Relaxed structures: ZrNb3C3

Films of ZrNb3C3 with (11-20) faces were cut to different thicknesses. Each has the bulk's composition, and bare surfaces. Indices refer to the conventional cell of the ordered crystal (R3m). The in-plane lattice was held at the bulk's, and all atoms relaxed.

ZrNb3C3 (R3m), relaxed in r2SCAN:
{"group": "R3m", "cell": {"a": 3.178, "c": 31.227}, "sites": [["C", "3a", 0, 0, 0.0837], ["C", "3a", 0, 0, 0.4995], ["C", "3a", 0, 0, 0.9971], ["Nb", "3a", 0, 0, 0.3753], ["Nb", "3a", 0, 0, 0.6276], ["Nb", "3a", 0, 0, 0.7924], ["Zr", "3a", 0, 0, 0.2093]]}

ZrNb3C3 (R3m), relaxed in PBEsol:
{"group": "R3m", "cell": {"a": 3.15, "c": 31.029}, "sites": [["C", "3a", 0, 0, 0.0836], ["C", "3a", 0, 0, 0.4997], ["C", "3a", 0, 0, 0.9974], ["Nb", "3a", 0, 0, 0.375], ["Nb", "3a", 0, 0, 0.6275], ["Nb", "3a", 0, 0, 0.7926], ["Zr", "3a", 0, 0, 0.2093]]}

The (11-20) surface of ZrNb3C3 (R3m), 4.7 Å film, relaxed in r2SCAN:
21
Lattice="10.5717 -0.0054 0 -0.9525 5.421 0 0 0 16.1488" pbc="T T F"
Zr 3.857 1.443 6.361
C 4.286 5.301 6.495
C 7.46 2.34 6.551
C -0.239 2.761 6.571
Nb 9.027 1.006 6.702
Nb 5.884 3.771 6.664
Nb 0.433 4.634 6.711
C -0.007 0.129 8.074
Nb 6.371 1.072 8.074
Nb 0.959 1.969 8.074
C 4.786 2.624 8.074
Nb 8.602 3.479 8.074
Zr 3.135 4.188 8.074
C 6.943 4.935 8.074
Nb 9.027 1.006 9.447
Nb 0.433 4.634 9.438
Nb 5.884 3.771 9.484
C 7.46 2.34 9.598
C -0.239 2.761 9.578
C 4.286 5.301 9.653
Zr 3.857 1.443 9.788

The (11-20) surface of ZrNb3C3 (R3m), 4.7 Å film, relaxed in PBEsol:
21
Lattice="10.5014 -0.0012 0 -0.944 5.3729 0 0 0 16.1488" pbc="T T F"
Zr 3.814 1.45 6.402
C 4.264 5.267 6.505
C 7.419 2.315 6.556
C -0.266 2.735 6.582
Nb 8.974 0.964 6.699
Nb 5.852 3.749 6.669
Nb 0.45 4.601 6.737
C 10.479 0.105 8.074
Nb 6.335 1.072 8.074
Nb 0.937 1.944 8.074
C 4.764 2.612 8.074
Nb 8.553 3.442 8.074
Zr 3.122 4.165 8.074
C 6.912 4.901 8.074
Nb 8.974 0.964 9.45
Nb 0.45 4.601 9.412
Nb 5.852 3.749 9.48
C 7.419 2.315 9.593
C -0.266 2.735 9.567
C 4.264 5.267 9.644
Zr 3.814 1.45 9.746

The (11-20) surface of ZrNb3C3 (R3m), 6.3 Å film, relaxed in r2SCAN:
28
Lattice="10.5717 -0.0054 0 -0.9525 5.421 0 0 0 17.7232" pbc="T T F"
Zr 3.812 1.445 6.313
C 4.302 5.319 6.503
Nb 9.051 1.013 6.636
C 7.475 2.314 6.605
C -0.329 2.783 6.601
Nb 0.409 4.639 6.612
Nb 5.924 3.77 6.7
C 0.13 0.041 8.034
Nb 6.343 1.066 7.995
Nb 0.94 1.996 8.035
C 4.769 2.642 8.007
Zr 3.149 4.217 8.013
C 7.005 4.967 7.978
Nb 8.649 3.491 8.098
Nb 9.125 0.781 9.625
Zr 3.626 1.506 9.71
C 7.482 2.256 9.745
C -0.346 2.751 9.689
Nb 5.866 3.777 9.729
Nb 0.463 4.706 9.688
C 4.293 5.353 9.716
Nb 6.4 1.059 11.023
C 0.147 0.072 11.122
Nb 0.885 1.929 11.111
Nb 8.575 3.723 11.088
C 6.999 5.025 11.118
C 4.778 2.608 11.22
Zr 3.336 4.155 11.411

The (11-20) surface of ZrNb3C3 (R3m), 6.3 Å film, relaxed in PBEsol:
28
Lattice="10.5014 -0.0012 0 -0.944 5.3729 0 0 0 17.7232" pbc="T T F"
Zr 3.793 1.445 6.345
C 4.28 5.274 6.511
C 7.445 2.291 6.606
C -0.332 2.765 6.583
Nb 0.407 4.615 6.634
Nb 8.998 0.955 6.652
Nb 5.89 3.742 6.709
Nb 6.314 1.065 8.018
C 4.737 2.619 8.022
Zr 3.133 4.188 8.029
C 6.969 4.926 8.003
C 0.101 0.046 8.059
Nb 0.907 1.995 8.052
Nb 8.593 3.45 8.096
Nb 9.065 0.763 9.627
Zr 3.605 1.501 9.694
C 7.441 2.24 9.72
C -0.371 2.733 9.665
Nb 5.842 3.751 9.705
Nb 0.435 4.681 9.672
C 4.265 5.305 9.702
Nb 6.362 1.056 11.014
C 0.14 0.079 11.14
Nb 0.879 1.928 11.089
Nb 8.526 3.642 11.071
C 6.973 4.977 11.118
C 4.752 2.588 11.212
Zr 3.321 4.132 11.378

The (11-20) surface of ZrNb3C3 (R3m), 7.9 Å film, relaxed in r2SCAN:
35
Lattice="10.5717 -0.0054 0 -0.9525 5.421 0 0 0 19.2976" pbc="T T F"
Zr 3.869 1.456 6.296
C 7.472 2.317 6.547
C 4.338 5.342 6.482
C -0.304 2.763 6.574
Nb 0.398 4.631 6.622
Nb 9.049 0.961 6.664
Nb 5.924 3.791 6.685
C 0.083 0.059 8.041
Nb 6.389 1.094 8.027
C 4.789 2.666 7.997
Nb 8.634 3.44 8.049
Zr 3.116 4.24 7.97
C 7.01 4.951 8.017
Nb 0.905 2.007 8.087
Nb 9.123 0.741 9.649
Zr 3.706 1.52 9.649
C 7.491 2.271 9.649
C -0.367 2.733 9.649
Nb 5.856 3.815 9.649
Nb 0.401 4.73 9.649
C 4.281 5.361 9.649
Nb 0.905 2.007 11.211
Nb 8.634 3.44 11.248
C 0.083 0.059 11.257
Nb 6.389 1.094 11.27
C 4.789 2.666 11.301
Zr 3.116 4.24 11.327
C 7.01 4.951 11.281
Nb 9.049 0.961 12.634
Nb 5.924 3.791 12.612
C -0.304 2.763 12.723
Nb 0.398 4.631 12.675
C 7.472 2.317 12.75
C 4.338 5.342 12.816
Zr 3.869 1.456 13.001

The (11-20) surface of ZrNb3C3 (R3m), 7.9 Å film, relaxed in PBEsol:
35
Lattice="10.5014 -0.0012 0 -0.944 5.3729 0 0 0 19.2976" pbc="T T F"
Zr 3.832 1.464 6.34
C 4.312 5.304 6.501
C 7.441 2.299 6.561
C -0.325 2.741 6.587
Nb 8.998 0.914 6.677
Nb 5.895 3.77 6.704
Nb 0.411 4.598 6.661
Nb 6.352 1.095 8.045
C 4.759 2.647 8.017
Zr 3.103 4.211 7.985
C 6.971 4.912 8.047
C 0.063 0.05 8.063
Nb 0.894 1.986 8.09
Nb 8.583 3.411 8.072
Nb 9.062 0.718 9.649
Zr 3.666 1.516 9.649
C 7.441 2.25 9.649
C -0.373 2.704 9.649
Nb 5.819 3.783 9.649
Nb 0.407 4.684 9.649
C 4.25 5.323 9.649
C 0.063 0.05 11.234
Nb 0.894 1.986 11.207
Nb 8.583 3.411 11.226
Nb 6.352 1.095 11.252
C 4.759 2.647 11.281
Zr 3.103 4.211 11.312
C 6.971 4.912 11.25
Nb 8.998 0.914 12.621
Nb 5.895 3.77 12.594
Nb 0.411 4.598 12.636
C 7.441 2.299 12.737
C -0.325 2.741 12.711
C 4.312 5.304 12.797
Zr 3.832 1.464 12.957
